Computed properties of Ba2O8IBr3 (C2)

Ba2O8IBr3 was built from SrO4Cl2 (Ccce) by replacing Cl by Br, then replacing Sr by Ba, then replacing 25% of the Br by I in an ordered pattern.

How was it computed?
Structure relaxed by r2SCAN in a DFT program. Also run on that structure: the hybrid HSE06.

Computing times, on virtual CPUs of a shared AMD EPYC server
Method | k-points | One run
r2SCAN | 4×4×4 | 85 s on 1 CPU
HSE06 | 2×2×2 | 46 s on 1 CPU
DD-r2SCANH | 2×2×2 | 62 s on 1 CPU
One run is the wall time to compute the 14-atom cell from scratch, at fixed geometry with those k-points, plus any analysis of its bands, orbitals and charges, which differs between methods. One run of DD-r2SCANH leaves out the run for its permittivity.

Spin-orbit coupling is left out of the properties listed below, though the crystal holds I. The formation energy's elemental references include the Br2 molecule and the I2 molecule.

Where are the atoms?
data_Ba2O8IBr3
_symmetry_space_group_name_H-M 'C2'
_symmetry_Int_Tables_number 5
_cell_length_a 6.45
_cell_length_b 13.824
_cell_length_c 6.271
_cell_angle_alpha 90
_cell_angle_beta 90.53
_cell_angle_gamma 90
loop_
_atom_site_label
_atom_site_fract_x
_atom_site_fract_y
_atom_site_fract_z
O1 0.1592 0.101 0.1533
O2 0.1624 0.397 0.6518
O3 0.3429 0.3968 0.1528
O4 0.3371 0.101 0.6596
I1 0 0.6857 0.5
Br1 0 0.8236 0
Br2 0 0.3245 0.5
Br3 0 0.1742 0
Ba1 0 0.0016 0.5
Ba2 0 0.4989 0

What does the calculation predict?
Method | Band gap (eV) | Formation energy (eV/atom) | Volume per atom (Å³) | Mean static permittivity
r2SCAN | 1.86 | −0.942 | 19.97 | 6.4
HSE06 | 2.95 | n/a | n/a | n/a

In r2SCAN the gap is indirect; the valence edge is mainly O p, I p and Br p; the conduction edge is mainly O p, Br p and Ba s. The machine-learned potential SevenNet-l3i5 disagrees on the volume per atom, giving 22.74 Å³. The hybrid DD-r2SCANH in a DFT program disagrees on the band gap, giving 4.32 eV.

What is known of its stability?
At 0 K, r2SCAN finds no imaginary vibration at the zone centre, though PBEsol in a DFT program finds it unstable against strain.